Computed properties of Al7GaP2As6 (Imm2)

This crystal was modelled from In4PAs3 (Amm2; itself made from InAs by substitution) by replacing In by Ga, then replacing 87.5% of the Ga by Al in an ordered pattern.

How was it computed?
The geometry is from PBEsol (VASP, 450 eV cutoff) under symmetry constraints. Values from the machine-learned potential PET-OMAD-S follow a separate relaxation.

Computing times, on virtual CPUs of a shared server
Method | k-points | One run
PBEsol (VASP) | 4×4×4 | 3.7 min on 1 CPU
PET-OMAD-S | n/a | under 1 s on 1 CPU
One run is the wall time to compute the 16-atom cell from scratch, at fixed geometry with those k-points, plus any analysis of its bands, orbitals and charges, which differs between methods.

The formation energy's elemental references include orthorhombic P.

Where are the atoms?
The crystal is orthorhombic (Imm2). Its primitive cell in extended XYZ format, in Å:
16
Lattice="-3.9772 -3.9779 -5.6256 3.9772 3.9779 -5.6256 3.9772 -3.9779 -5.6256" pbc="T T T"
P -3.974 -3.978 -5.63
P -0.003 -3.978 -5.63
As 0.001 0 -5.619
As -0.001 -3.978 -11.244
As 1.989 -5.961 -8.437
As 1.989 -1.989 -2.815
As 1.989 -1.995 -8.437
As 5.966 -1.989 -8.441
Al -0.003 -2.03 -4.245
Al 0.003 -6.008 -9.87
Al 3.974 -1.948 -9.87
Al 0.003 -1.948 -9.87
Al 1.989 -3.978 -6.978
Al 1.989 -3.978 -12.654
Al 1.989 0 -7.035
Ga -1.989 -3.978 -6.987

What does the calculation predict?
Band gap (eV): PBEsol gives 1.15
Formation energy (eV/atom): PBEsol gives −0.443, PET-OMAD-S gives −0.440
Volume per atom (Å³): PBEsol gives 22.25, PET-OMAD-S gives 22.23
Bulk modulus (GPa): PET-OMAD-S gives 70

In PBEsol the gap is direct in this ordered cell; the valence edge is mainly As p.

What is known of its stability?
At 0 K, PET-OMAD-S finds no imaginary vibration at the zone centre. Its PBEsol energy of mixing from Ga4PAs3 and Al4PAs3 in the Amm2 structure is +4 meV/atom.